Relaxed structures: GaAlSe3

In a sheet of GaAlSe3, one Ga atom in 6 was replaced by Ge or Sn. All runs used one cell of 30 atoms, in which the atoms and the in-plane lattice relaxed.

A sheet of GaAlSe3, relaxed in PBEsol (GPAW):
30
Lattice="4.6184 7.0688 0 -7.6686 3.534 0 0 0 21.623" pbc="T T F"
Se -1.848 1.382 6.515
Se -2.864 4.916 6.515
Se -3.881 8.45 6.515
Ga -1.616 3.362 7.732
Ga -2.633 6.896 7.732
Ga 4.019 6.896 7.732
Se -5.944 4.03 8.127
Se 0.707 4.03 8.127
Se -0.309 7.565 8.127
Al -5.074 2.367 9.745
Al -6.091 5.901 9.745
Al 0.561 5.901 9.745
Se -2.714 3.046 10.082
Se -3.731 6.58 10.082
Se 2.921 6.58 10.082
Se -5.971 4.022 11.541
Se 0.681 4.023 11.541
Se -0.336 7.557 11.541
Al -3.611 4.701 11.878
Al 3.041 4.702 11.878
Al 2.024 8.236 11.878
Se -2.741 3.038 13.496
Se -3.758 6.573 13.496
Se 2.894 6.573 13.496
Ga -7.07 3.706 13.891
Ga -0.418 3.707 13.891
Ga -1.435 7.241 13.891
Se 0.831 2.152 15.108
Se -0.186 5.687 15.108
Se -1.203 9.221 15.108

Ge substituting for Ga in a sheet of GaAlSe3, 1 in 6, spin-polarized, relaxed in PBEsol (GPAW):
30
Lattice="4.6637 7.0587 0 -7.7016 3.5014 0 0 0 21.623" pbc="T T F"
Se -1.827 1.383 6.549
Se -2.784 4.916 6.512
Se -3.851 8.418 6.549
Ga 4.148 6.91 7.72
Ga -1.554 3.366 7.755
Ga -2.566 6.883 7.755
Se -5.882 4.025 7.944
Se 0.768 4.059 8.147
Se -0.231 7.529 8.147
Al -5.013 2.43 9.636
Al -5.993 5.837 9.636
Al 0.604 5.891 9.816
Se -2.651 3.009 10.063
Se -3.685 6.602 10.063
Se 2.981 6.575 10.178
Se -5.911 4.016 11.381
Se 0.682 3.957 11.548
Se -0.358 7.57 11.548
Al -3.575 4.689 11.78
Al 2.996 4.711 11.945
Al 2.003 8.161 11.945
Se -2.758 3.041 13.463
Se -3.759 6.519 13.463
Se 2.663 6.483 13.651
Ge -7.239 3.634 13.852
Ga -0.42 3.672 13.875
Ga -1.442 7.226 13.875
Se -0.265 5.641 15.148
Se 0.698 2.068 15.202
Se -1.348 9.179 15.202

Sn substituting for Ga in a sheet of GaAlSe3, 1 in 6, spin-polarized, relaxed in PBEsol (GPAW):
30
Lattice="4.7911 7.0807 0 -7.8213 3.4523 0 0 0 21.623" pbc="T T F"
Se -2.286 5.045 6.279
Se -1.595 1.465 6.503
Se -3.603 8.445 6.503
Ga -7.709 3.485 7.096
Se -5.378 4.155 7.288
Ga -1.326 3.469 7.725
Ga -2.31 6.89 7.725
Se 0.947 4.199 8.303
Se 0.003 7.48 8.303
Al -4.75 2.655 9.152
Al -5.644 5.76 9.152
Se -2.489 3.005 9.897
Se -3.542 6.665 9.897
Al 0.584 5.87 10.205
Se 2.886 6.533 10.824
Se -5.938 3.994 10.854
Al -3.606 4.665 11.444
Se 0.507 3.846 11.739
Se -0.557 7.545 11.739
Al 2.572 4.797 12.557
Al 1.697 7.836 12.557
Se -3.017 3.052 13.349
Se -3.964 6.345 13.349
Sn -7.74 3.476 13.812
Ga -0.682 3.617 13.92
Ga -1.686 7.107 13.92
Se 2.236 6.346 14.423
Se 0.493 2.067 15.248
Se -1.514 9.044 15.248
Se -0.657 5.513 15.335
